HoCoSn (Pnma)

The starting structure is Materials Project mp-5601.

VASP relaxed the atoms and the lattice in PBE, with PBE PAW potentials (Co, Sn_d, Ho_3), a 520 eV cutoff, Gaussian smearing of 0.1 eV and 6×4×2 k-points along the computed cell's own vectors. The spins are collinear and spin–orbit coupling is left out, so no moment has an orbital part. An atom's moment is the part within a sphere round it, so the atoms' moments needn't add up to the cell's. In a test, a search of spin orders like the one below ended with antiparallel spins for three in four known antiferromagnets, and with parallel ones for seven in eight ferromagnets.

Computing times, on virtual CPUs of a shared Intel Xeon server
Method | k-points | Work | Runs | Total CPU time
PBE (VASP) | 6×4×2 | 1 cell of 24 atoms, relaxed | 8 | 16 h
A total includes any relaxation, mostly from another method's geometry, and further runs for band edges, spin states, other properties or references, whose cells and meshes can differ.

The 4f electrons of Ho are frozen in the core, as in Ho³⁺, so no computed moment includes theirs. By Hund's rules the free ion has 10 μB, from spin and orbit together, and a crystal's field can lower that. The PBE formation energy is against the pure elements, each relaxed by the same method, and has no fitted corrections. In a test on known compounds, such values lay typically 0.05 eV per atom from measured enthalpies, and over 0.18 in one case of ten. It doesn't show whether the crystal is stable against other compounds.

The crystal is orthorhombic (Pnma). Its 24-atom cell in extended XYZ format, in Å:
24
Lattice="0 -4.5809 0 -7.2367 0 0 0 0 -14.6043" pbc="T T T"
Co -4.764 -1.145 -10.526
Co -2.472 -3.436 -11.38
Co -1.146 -1.145 -7.729
Co -6.091 -3.436 -14.177
Co -4.764 -1.145 -3.224
Co -2.472 -3.436 -4.078
Co -1.146 -1.145 -0.427
Co -6.091 -3.436 -6.875
Sn -5.773 -1.145 -8.092
Sn -5.082 -3.436 -11.744
Sn -1.464 -3.436 -13.814
Sn -2.154 -1.145 -10.163
Sn -5.773 -1.145 -0.79
Sn -5.082 -3.436 -4.441
Sn -1.464 -3.436 -6.512
Sn -2.154 -1.145 -2.861
Ho -0.171 -3.436 -9.486
Ho -3.789 -3.436 -8.769
Ho -3.448 -1.145 -13.137
Ho -7.066 -1.145 -12.42
Ho -0.171 -3.436 -2.184
Ho -3.789 -3.436 -1.467
Ho -3.448 -1.145 -5.835
Ho -7.066 -1.145 -5.118

Spin moments in μB, without the 4f electrons of Ho, in the same order of atoms:
PBE: 0.39 0.47 0.39 −0.47 −0.39 −0.47 −0.39 0.47 0.00 0.00 0.00 0.00 0.00 0.00 0.00 0.00 −0.05 −0.05 0.00 0.00 0.05 0.05 0.00 0.00

Property | Method and value
Net spin moment of the 24-atom cell, without the 4f electrons of Ho | PBE gives 0.00 μB
Formation energy | PBE gives −0.488 eV/atom
Volume | PBE gives 20.17 Å³ per atom

In PBE the state given has antiparallel spins that cancel, and no gap or one of under 0.1 eV. Its spins started with sizes of 2.5 μB on Co. The cell was doubled to hold this order. The crystal was first relaxed from a start with parallel spins, and two other patterns of signs were then tried at that geometry. The lower lay 2 meV per atom of Co below the first state, so it was relaxed in its turn and is the one given. The first had parallel spins, with a net moment of 1.60 μB for this cell. So small a difference leaves the true order open. The relaxation kept the symmetry of the atoms and their starting spins. Any distortions of under 0.02 Å were then averaged out.